KScBiTaO6 (P4mm)

KScBiTaO6 was derived from KLaAlTaO6 (P4mm) by replacing Al by Bi, then replacing La by Sc.

Method
Structure relaxed by PBE in the program VASP. Also run on that structure: LAK (VASP). Relaxed separately: the machine-learned potential PET-OMat-S.

Computing times, on virtual CPUs of a shared server
Method | k-points | One run
PBE (VASP) | 7×7×3 | 2.6 min on 1 CPU
LAK (VASP) | 7×7×3 | 10 min on 1 CPU
PET-OMat-S | n/a | under 1 s on 1 CPU
One run is the wall time to compute the 10-atom cell from scratch, at fixed geometry with those k-points, plus any analysis of its bands, orbitals and charges, which differs between methods.

A machine-learned potential finds that this structure, once disturbed, distorts and gains at least 237 meV per atom. Spin-orbit coupling is left out of the properties listed below, though the crystal holds Bi. In PBE, the valence edge lies off the points of symmetry and was only roughly located, which at times puts the hole mass 10% or more off.

Structure
The crystal is tetragonal (P4mm). Its primitive cell in POSCAR format:
KScBiTaO6
1.0
4.0029 0 0
0 4.0029 0
0 0 10.1072
O Bi K Sc Ta
6 1 1 1 1
Direct
0 0.5 0.9455
0 0 0.153
0.5 0 0.9455
0 0.5 0.6282
0.5 0 0.6282
0 0 0.7681
0 0 0.5418
0.5 0.5 0.1759
0.5 0.5 0.7478
0 0 0.9658

K has 8 O at 2.84 to 3.07 Å; Ta has 6 O at 1.89 to 2.01 Å; Bi has 5 O at 2.18 to 2.29 Å.

Properties
Property | Method and value
Band gap (eV) | PBE gives 1.66, LAK gives 2.20
Formation energy (eV/atom) | PBE gives −2.192
Volume per atom (Å³) | PBE gives 16.20, PET-OMat-S gives 16.12
Harmonic-mean electron mass (m_e) | PBE gives 0.558
Harmonic-mean hole mass (m_e) | PBE gives 1.28

In PBE the gap is indirect; the valence edge is mainly O p; the conduction edge is mainly Ta d and Sc d.

Stability
At 0 K, PET-OMat-S finds it unstable, with imaginary vibration at the zone centre (down to 212i cm⁻¹).